Relaxed structures: CaZr5N6

The outermost plane of N on both faces of a (010) film of CaZr5N6 was replaced by C, O or As. The film has 36 atoms in its cell. They relaxed, at the in-plane lattice that an earlier step gave it.

A (010) film of CaZr5N6, about 15 Å thick ({110} on the underlying cubic axes), relaxed in PBEsol:
36
Lattice="5.6174 0.003 0 -1.8741 5.2919 0 0 0 26.0422" pbc="T T F"
N 3.695 1.254 6.583
N 0.048 4.041 6.583
Zr 0 0 6.686
Zr 1.872 2.647 6.681
Zr 2.809 0.002 8.05
N 0.978 1.291 8.113
Ca -0.937 2.646 8.119
N 2.766 4.004 8.113
Zr 0 0 9.774
Zr 1.872 2.647 9.754
N 3.718 1.294 9.851
N 0.025 4.001 9.851
Zr 2.809 0.002 11.412
N 0.968 1.367 11.364
Zr -0.937 2.646 11.4
N 2.776 3.928 11.364
Ca 0 0 13.021
N 3.71 1.364 13.021
Zr 1.872 2.647 13.021
N 0.033 3.931 13.021
Zr 2.809 0.002 14.631
Zr -0.937 2.646 14.642
N 0.968 1.367 14.678
N 2.776 3.928 14.678
N 3.718 1.294 16.191
N 0.025 4.001 16.191
Zr 0 0 16.269
Zr 1.872 2.647 16.288
N 0.978 1.291 17.929
Ca -0.937 2.646 17.923
N 2.766 4.004 17.929
Zr 2.809 0.002 17.992
Zr 0 0 19.356
Zr 1.872 2.647 19.361
N 3.695 1.254 19.46
N 0.048 4.041 19.46

A (010) film of CaZr5N6, about 15 Å thick ({110} on the underlying cubic axes), relaxed in r2SCAN:
36
Lattice="5.6174 0.003 0 -1.8741 5.2919 0 0 0 26.0422" pbc="T T F"
N 3.694 1.254 6.51
N 0.049 4.041 6.51
Zr 0 0 6.597
Zr 1.872 2.647 6.592
Zr 2.809 0.002 7.971
N 0.982 1.287 8.065
Ca -0.937 2.646 8.06
N 2.762 4.008 8.065
Zr 0 0 9.724
Zr 1.872 2.647 9.706
N 3.717 1.292 9.815
N 0.026 4.002 9.815
N 0.968 1.369 11.34
N 2.776 3.926 11.34
Zr 2.809 0.002 11.399
Zr -0.937 2.646 11.391
Ca 0 0 13.021
N 3.711 1.364 13.021
Zr 1.872 2.647 13.021
N 0.032 3.931 13.021
Zr 2.809 0.002 14.643
N 0.968 1.369 14.702
Zr -0.937 2.646 14.652
N 2.776 3.926 14.702
N 3.717 1.292 16.228
N 0.026 4.002 16.228
Zr 0 0 16.319
Zr 1.872 2.647 16.336
N 0.982 1.287 17.977
Ca -0.937 2.646 17.982
N 2.762 4.008 17.977
Zr 2.809 0.002 18.072
Zr 0 0 19.445
N 3.694 1.254 19.532
Zr 1.872 2.647 19.45
N 0.049 4.041 19.532

A (010) film of CaZr5N6, about 15 Å thick ({110} on the underlying cubic axes), with C for the outermost N, relaxed in PBEsol:
36
Lattice="5.6174 0.003 0 -1.8741 5.2919 0 0 0 25.8771" pbc="T T F"
C 3.668 1.216 6.354
C 0.075 4.079 6.354
Zr 0 0 6.561
Zr 1.872 2.647 6.554
Zr 2.809 0.002 8.006
N 0.968 1.295 8.043
Ca -0.937 2.646 8.036
N 2.775 4 8.043
Zr 0 0 9.674
Zr 1.872 2.647 9.653
N 3.721 1.296 9.761
N 0.022 3.999 9.761
Zr 2.809 0.002 11.337
N 0.967 1.367 11.277
Zr -0.937 2.646 11.327
N 2.777 3.928 11.277
Ca 0 0 12.939
N 3.712 1.364 12.939
Zr 1.872 2.647 12.939
N 0.031 3.931 12.939
Zr 2.809 0.002 14.54
N 0.967 1.367 14.6
Zr -0.937 2.646 14.55
N 2.777 3.928 14.6
N 3.721 1.296 16.116
N 0.022 3.999 16.116
Zr 0 0 16.203
Zr 1.872 2.647 16.224
N 0.968 1.295 17.835
Ca -0.937 2.646 17.841
N 2.775 4 17.835
Zr 2.809 0.002 17.871
Zr 0 0 19.316
Zr 1.872 2.647 19.324
C 3.668 1.216 19.523
C 0.075 4.079 19.523

A (010) film of CaZr5N6, about 15 Å thick ({110} on the underlying cubic axes), with C for the outermost N, relaxed in r2SCAN:
36
Lattice="5.6174 0.003 0 -1.8741 5.2919 0 0 0 25.8771" pbc="T T F"
C 3.675 1.225 6.278
C 0.069 4.069 6.278
Zr 0 0 6.472
Zr 1.872 2.647 6.462
Zr 2.809 0.002 7.908
N 0.972 1.291 7.995
Ca -0.937 2.646 7.982
N 2.772 4.004 7.995
Zr 0 0 9.629
Zr 1.872 2.647 9.607
N 3.72 1.295 9.729
N 0.024 4 9.729
Zr 2.809 0.002 11.322
N 0.967 1.369 11.254
Zr -0.937 2.646 11.316
N 2.777 3.926 11.254
Ca 0 0 12.939
N 3.712 1.363 12.939
Zr 1.872 2.647 12.939
N 0.031 3.931 12.939
Zr 2.809 0.002 14.555
N 0.967 1.369 14.623
Zr -0.937 2.646 14.561
N 2.777 3.926 14.623
N 3.72 1.295 16.148
N 0.024 4 16.148
Zr 0 0 16.248
Zr 1.872 2.647 16.27
N 0.972 1.291 17.882
Ca -0.937 2.646 17.896
N 2.772 4.004 17.882
Zr 2.809 0.002 17.969
Zr 0 0 19.405
Zr 1.872 2.647 19.416
C 3.675 1.225 19.599
C 0.069 4.069 19.599

A (010) film of CaZr5N6, about 15 Å thick ({110} on the underlying cubic axes), with O for the outermost N, relaxed in PBEsol:
36
Lattice="5.6174 0.003 0 -1.8741 5.2919 0 0 0 25.8771" pbc="T T F"
O 3.699 1.248 6.538
O 0.044 4.047 6.538
Zr 0 0 6.614
Zr 1.872 2.647 6.611
N 0.965 1.297 8.045
Ca -0.937 2.646 8.035
N 2.779 3.998 8.045
Zr 2.809 0.002 8.108
Zr 0 0 9.686
N 3.717 1.297 9.75
Zr 1.872 2.647 9.663
N 0.026 3.998 9.75
N 0.973 1.365 11.281
Zr -0.937 2.646 11.323
N 2.77 3.93 11.281
Zr 2.809 0.002 11.358
Ca 0 0 12.939
N 3.711 1.366 12.939
Zr 1.872 2.647 12.939
N 0.032 3.929 12.939
Zr 2.809 0.002 14.519
N 0.973 1.365 14.596
Zr -0.937 2.646 14.554
N 2.77 3.93 14.596
N 3.717 1.297 16.127
N 0.026 3.998 16.127
Zr 0 0 16.191
Zr 1.872 2.647 16.214
Zr 2.809 0.002 17.769
N 0.965 1.297 17.832
Ca -0.937 2.646 17.842
N 2.779 3.998 17.832
Zr 0 0 19.263
O 3.699 1.248 19.339
Zr 1.872 2.647 19.267
O 0.044 4.047 19.339

A (010) film of CaZr5N6, about 15 Å thick ({110} on the underlying cubic axes), with O for the outermost N, relaxed in r2SCAN:
36
Lattice="5.6174 0.003 0 -1.8741 5.2919 0 0 0 25.8771" pbc="T T F"
Zr 0 0 6.51
O 3.693 1.242 6.486
Zr 1.872 2.647 6.507
O 0.05 4.053 6.486
N 0.97 1.293 7.993
Ca -0.937 2.646 7.974
N 2.773 4.002 7.993
Zr 2.809 0.002 8.058
Zr 0 0 9.641
Zr 1.872 2.647 9.619
N 3.715 1.296 9.712
N 0.028 3.999 9.712
Zr 2.809 0.002 11.343
N 0.974 1.366 11.261
Zr -0.937 2.646 11.306
N 2.769 3.928 11.261
Ca 0 0 12.939
N 3.711 1.366 12.939
Zr 1.872 2.647 12.939
N 0.032 3.929 12.939
Zr 2.809 0.002 14.535
N 0.974 1.366 14.616
Zr -0.937 2.646 14.571
N 2.769 3.928 14.616
Zr 0 0 16.236
N 3.715 1.296 16.165
N 0.028 3.999 16.165
Zr 1.872 2.647 16.258
Zr 2.809 0.002 17.819
N 0.97 1.293 17.884
Ca -0.937 2.646 17.903
N 2.773 4.002 17.884
Zr 0 0 19.367
O 3.693 1.242 19.391
Zr 1.872 2.647 19.37
O 0.05 4.053 19.391

A (010) film of CaZr5N6, about 15 Å thick ({110} on the underlying cubic axes), with As for the outermost N, relaxed in PBEsol:
36
Lattice="5.6174 0.003 0 -1.8741 5.2919 0 0 0 25.8771" pbc="T T F"
As 3.63 1.158 5.48
As 0.113 4.136 5.48
Zr 0 0 6.613
Zr 1.872 2.647 6.608
N 0.964 1.299 8.076
Ca -0.937 2.646 8.052
N 2.779 3.996 8.076
Zr 2.809 0.002 8.186
Zr 0 0 9.683
N 3.726 1.306 9.742
Zr 1.872 2.647 9.663
N 0.017 3.989 9.742
Zr 2.809 0.002 11.341
N 0.971 1.37 11.297
Zr -0.937 2.646 11.304
N 2.772 3.924 11.297
Ca 0 0 12.939
N 3.704 1.378 12.939
Zr 1.872 2.647 12.939
N 0.039 3.917 12.939
Zr 2.809 0.002 14.537
N 0.971 1.37 14.581
Zr -0.937 2.646 14.573
N 2.772 3.924 14.581
N 3.726 1.306 16.135
N 0.017 3.989 16.135
Zr 0 0 16.194
Zr 1.872 2.647 16.214
Zr 2.809 0.002 17.691
N 0.964 1.299 17.801
Ca -0.937 2.646 17.825
N 2.779 3.996 17.801
Zr 0 0 19.264
Zr 1.872 2.647 19.27
As 3.63 1.158 20.397
As 0.113 4.136 20.397

A (010) film of CaZr5N6, about 15 Å thick ({110} on the underlying cubic axes), with As for the outermost N, relaxed in r2SCAN:
36
Lattice="5.6174 0.003 0 -1.8741 5.2919 0 0 0 25.8771" pbc="T T F"
As 3.637 1.168 5.389
As 0.106 4.127 5.389
Zr 0 0 6.534
Zr 1.872 2.647 6.528
N 0.96 1.301 8.024
Ca -0.937 2.646 7.992
N 2.783 3.994 8.024
Zr 2.809 0.002 8.116
Zr 0 0 9.632
Zr 1.872 2.647 9.612
N 3.726 1.305 9.713
N 0.017 3.99 9.713
Zr 2.809 0.002 11.32
N 0.973 1.372 11.274
Zr -0.937 2.646 11.287
N 2.77 3.923 11.274
Ca 0 0 12.939
N 3.703 1.378 12.939
Zr 1.872 2.647 12.939
N 0.04 3.917 12.939
Zr 2.809 0.002 14.557
N 0.973 1.372 14.603
Zr -0.937 2.646 14.591
N 2.77 3.923 14.603
Zr 0 0 16.246
N 3.726 1.305 16.165
N 0.017 3.99 16.165
Zr 1.872 2.647 16.265
Zr 2.809 0.002 17.761
N 0.96 1.301 17.853
Ca -0.937 2.646 17.885
N 2.783 3.994 17.853
Zr 0 0 19.343
Zr 1.872 2.647 19.349
As 3.637 1.168 20.488
As 0.106 4.127 20.488
